Relaxed structures: TaRu

Superlattices of TaRu and TiRu were built with (110) interfaces. Each has n planes of Ta and then n of Ti, and n was varied. Each stands free: its atoms and lattice relaxed, so the two kinds of layer share one in-plane lattice. The two pure crystals are given unstrained, in the same structure.

TaRu (P4/nmm), relaxed in r2SCAN (VASP):
{"group": "P4/nmm", "origin": 2, "cell": {"a": 3.155, "c": 6.436}, "sites": [["Ru", "2c", 0.25, 0.25, 0.3561], ["Ta", "2c", 0.25, 0.25, 0.8582]]}

TaTiRu2 (Pmma), 1 + 1 superlattice, relaxed in r2SCAN (VASP):
{"group": "Pmma", "cell": {"a": 4.418, "b": 4.409, "c": 6.32}, "sites": [["Ru", "2e", 0.25, 0, 0.6442], ["Ru", "2f", 0.25, 0.5, 0.3538], ["Ta", "2f", 0.25, 0.5, 0.8613], ["Ti", "2e", 0.25, 0, 0.1418]]}

TaTiRu2 (Pmma), 1 + 1 superlattice, relaxed in PBEsol (VASP):
{"group": "Pmma", "cell": {"a": 4.388, "b": 4.377, "c": 6.259}, "sites": [["Ru", "2e", 0.25, 0, 0.6432], ["Ru", "2f", 0.25, 0.5, 0.3547], ["Ta", "2f", 0.25, 0.5, 0.8627], ["Ti", "2e", 0.25, 0, 0.1404]]}

TaTiRu2 (Pccm), 2 + 2 superlattice, relaxed in PBEsol (VASP):
{"group": "Pccm", "cell": {"a": 6.244, "b": 8.763, "c": 4.4}, "sites": [["Ru", "4q", 0.3533, 0.3803, 0], ["Ru", "4q", 0.3569, 0.1306, 0.5], ["Ta", "4q", 0.1403, 0.127, 0], ["Ti", "4q", 0.1396, 0.3763, 0.5]]}

TiRu (P4/nmm), relaxed in r2SCAN (VASP):
{"group": "P4/nmm", "origin": 2, "cell": {"a": 3.133, "c": 6.121}, "sites": [["Ru", "2c", 0.25, 0.25, 0.3466], ["Ti", "2c", 0.25, 0.25, 0.8511]]}
